Relaxed structures: CuInO2

In CuInO2, one Cu atom in 7 was replaced by Mo or Bi. All runs used one cell of 28 atoms, in which the atoms and the lattice relaxed.

CuInO2 (R-3m), relaxed in GAM (VASP):
{"group": "R-3m", "cell": {"a": 3.384, "c": 17.744}, "sites": [["Cu", "3a", 0, 0, 0], ["In", "3b", 0, 0, 0.5], ["O", "6c", 0, 0, 0.1064]]}

Mo substituting for Cu in CuInO2 (R-3m), 1 in 7, spin-polarized, relaxed in r2SCAN (VASP):
{"group": "R-3", "cell": {"a": 8.737, "c": 17.691}, "sites": [["Cu", "18f", 0.0668, 0.2661, 0.6653], ["In", "3b", 0, 0, 0.5], ["In", "18f", 0.0477, 0.2392, 0.1735], ["Mo", "3a", 0, 0, 0], ["O", "6c", 0, 0, 0.1179], ["O", "18f", 0.0509, 0.2481, 0.7694], ["O", "18f", 0.0544, 0.2413, 0.5609]]}

Mo substituting for Cu in CuInO2 (R-3m), 1 in 7, spin-polarized, relaxed in PBEsol (VASP):
{"group": "R-3", "cell": {"a": 8.722, "c": 17.627}, "sites": [["Cu", "18f", 0.0519, 0.5886, 0.332], ["In", "3b", 0, 0, 0.5], ["In", "18f", 0.0477, 0.8079, 0.1745], ["Mo", "3a", 0, 0, 0], ["O", "6c", 0, 0, 0.1153], ["O", "18f", 0.0517, 0.8032, 0.7691], ["O", "18f", 0.0576, 0.814, 0.5615]]}

Mo substituting for Cu in CuInO2 (R-3m), 1 in 7, spin-polarized, relaxed in GAM (VASP):
{"group": "R-3", "cell": {"a": 8.95, "c": 18.042}, "sites": [["Cu", "18f", 0.0562, 0.2507, 0.666], ["In", "3b", 0, 0, 0.5], ["In", "18f", 0.048, 0.2395, 0.1717], ["Mo", "3a", 0, 0, 0], ["O", "6c", 0, 0, 0.1168], ["O", "18f", 0.0497, 0.2447, 0.7712], ["O", "18f", 0.051, 0.2395, 0.5603]]}

Bi substituting for Cu in CuInO2 (R-3m), 1 in 7, spin-polarized, relaxed in r2SCAN (VASP):
{"group": "R-3", "cell": {"a": 8.735, "c": 17.919}, "sites": [["Bi", "3a", 0, 0, 0], ["Cu", "18f", 0.0644, 0.5981, 0.3314], ["In", "3b", 0, 0, 0.5], ["In", "18f", 0.0479, 0.8075, 0.1775], ["O", "6c", 0, 0, 0.127], ["O", "18f", 0.0519, 0.7983, 0.7683], ["O", "18f", 0.0571, 0.8153, 0.5608]]}

Bi substituting for Cu in CuInO2 (R-3m), 1 in 7, spin-polarized, relaxed in PBEsol (VASP) (doubtful):
{"group": "R-3", "cell": {"a": 8.727, "c": 17.866}, "sites": [["Bi", "3a", 0, 0, 0], ["Cu", "18f", 0.0554, 0.464, 0.3312], ["In", "3b", 0, 0, 0.5], ["In", "18f", 0.0479, 0.2406, 0.1785], ["O", "6c", 0, 0, 0.1272], ["O", "18f", 0.0529, 0.2551, 0.7675], ["O", "18f", 0.0595, 0.2437, 0.5614]]}

Bi substituting for Cu in CuInO2 (R-3m), 1 in 7, spin-polarized, relaxed in GAM (VASP):
{"group": "R-3", "cell": {"a": 8.944, "c": 18.302}, "sites": [["Bi", "3a", 0, 0, 0], ["Cu", "18f", 0.0662, 0.8014, 0.6649], ["In", "3b", 0, 0, 0.5], ["In", "18f", 0.048, 0.8077, 0.1759], ["O", "6c", 0, 0, 0.1255], ["O", "18f", 0.0517, 0.8014, 0.7694], ["O", "18f", 0.0543, 0.813, 0.5601]]}
